Relaxed structures: HfTiSi4

A uniaxial stress strained HfTiSi4 along [100]. Positive strain is tensile. Indices refer to the conventional cell of the ordered crystal (Amm2). The atoms and the rest of the lattice relaxed, so that the only stress is the imposed one.

HfTiSi4 (Amm2), -1% uniaxial strain along [100], relaxed in PBEsol (VASP):
{"group": "Amm2", "cell": {"a": 3.561, "b": 3.595, "c": 13.932}, "sites": [["Hf", "2a", 0, 0, 0.8946], ["Si", "2a", 0, 0, 0.2442], ["Si", "2a", 0, 0, 0.5649], ["Si", "2b", 0.5, 0, 0.4503], ["Si", "2b", 0.5, 0, 0.7438], ["Ti", "2b", 0.5, 0, 0.1022]]}

HfTiSi4 (Amm2), +1% uniaxial strain along [100], relaxed in PBEsol (VASP):
{"group": "Amm2", "cell": {"a": 3.633, "b": 3.572, "c": 13.86}, "sites": [["Hf", "2a", 0, 0, 0.105], ["Si", "2a", 0, 0, 0.4356], ["Si", "2a", 0, 0, 0.7562], ["Si", "2b", 0.5, 0, 0.2554], ["Si", "2b", 0.5, 0, 0.5499], ["Ti", "2b", 0.5, 0, 0.8979]]}

HfTiSi4 (Amm2), +2% uniaxial strain along [100], relaxed in PBEsol (VASP):
{"group": "Amm2", "cell": {"a": 3.669, "b": 3.561, "c": 13.822}, "sites": [["Hf", "2a", 0, 0, 0.1048], ["Si", "2a", 0, 0, 0.4358], ["Si", "2a", 0, 0, 0.7565], ["Si", "2b", 0.5, 0, 0.255], ["Si", "2b", 0.5, 0, 0.5499], ["Ti", "2b", 0.5, 0, 0.8979]]}

HfTiSi4 (Amm2), +2% uniaxial strain along [100], other dimensions held, relaxed in PBEsol (VASP):
{"group": "Amm2", "cell": {"a": 3.669, "b": 3.583, "c": 13.895}, "sites": [["Hf", "2a", 0, 0, 0.895], ["Si", "2a", 0, 0, 0.2438], ["Si", "2a", 0, 0, 0.564], ["Si", "2b", 0.5, 0, 0.4502], ["Si", "2b", 0.5, 0, 0.7448], ["Ti", "2b", 0.5, 0, 0.1023]]}
